Relaxed structures: Ar

In pure Ar, every Ar atom was replaced by Ne, Kr or Rn. Each began in the structure of Ar, and the atoms and the lattice relaxed within its symmetry.

Ar (P63/mmc), relaxed in HSE06+D3 (VASP) (doubtful: two programs disagree under rVV10):
{"group": "P6_3/mmc", "cell": {"a": 3.929, "c": 6.416}, "sites": [["Ar", "2c", "1/3", "2/3", 0.25]]}

Ne (P63/mmc), relaxed in HSE06+D3 (VASP) (doubtful: two programs disagree under rVV10):
{"group": "P6_3/mmc", "cell": {"a": 2.928, "c": 4.807}, "sites": [["Ne", "2c", "1/3", "2/3", 0.25]]}

Ne (P63/mmc), relaxed in rVV10 (our DFT code) (doubtful: two programs disagree under rVV10):
{"group": "P6_3/mmc", "cell": {"a": 2.969, "c": 4.848}, "sites": [["Ne", "2c", "1/3", "2/3", 0.25]]}

Ne (P63/mmc), relaxed in LDA (Quantum ESPRESSO):
{"group": "P6_3/mmc", "cell": {"a": 2.713, "c": 4.426}, "sites": [["Ne", "2c", "1/3", "2/3", 0.25]]}
